Relaxed structures: Mo6C5

A uniaxial stress strained Mo6C5 along [100]. Positive strain is tensile. The atoms and the rest of the lattice relaxed, so that the only stress is the imposed one.

Mo6C5 (C2/m), +1% uniaxial strain along [100], relaxed in PBEsol (GPAW):
{"group": "C2/m", "cell": {"a": 5.358, "b": 9.202, "c": 5.257, "beta": 109.73}, "sites": [["C", "2d", 0, 0.5, 0.5], ["C", "4g", 0, 0.3325, 0], ["C", "4h", 0, 0.1588, 0.5], ["Mo", "4i", 0.2262, 0.5, 0.266], ["Mo", "8j", 0.237, 0.3208, 0.7396]]}

Mo6C5 (C2/m), +2% uniaxial strain along [100], relaxed in PBEsol (GPAW):
{"group": "C2/m", "cell": {"a": 5.411, "b": 9.184, "c": 5.245, "beta": 109.86}, "sites": [["C", "2d", 0, 0.5, 0.5], ["C", "4g", 0, 0.3321, 0], ["C", "4h", 0, 0.1586, 0.5], ["Mo", "4i", 0.2257, 0.5, 0.2678], ["Mo", "8j", 0.2363, 0.3204, 0.7394]]}

Mo6C5 (C2/m), +3% uniaxial strain along [100], relaxed in PBEsol (GPAW):
{"group": "C2/m", "cell": {"a": 5.464, "b": 9.168, "c": 5.234, "beta": 110.02}, "sites": [["C", "2d", 0, 0.5, 0.5], ["C", "4g", 0, 0.3317, 0], ["C", "4h", 0, 0.1584, 0.5], ["Mo", "4i", 0.2252, 0.5, 0.2697], ["Mo", "8j", 0.2356, 0.32, 0.7391]]}

Mo6C5 (C2/m), +3% uniaxial strain along [100], other dimensions held, relaxed in PBEsol (GPAW):
{"group": "C2/m", "cell": {"a": 5.464, "b": 9.221, "c": 5.288, "beta": 110.16}, "sites": [["C", "2d", 0, 0.5, 0.5], ["C", "4g", 0, 0.3321, 0], ["C", "4h", 0, 0.1581, 0.5], ["Mo", "4i", 0.2232, 0.5, 0.2721], ["Mo", "8j", 0.2345, 0.3184, 0.7385]]}
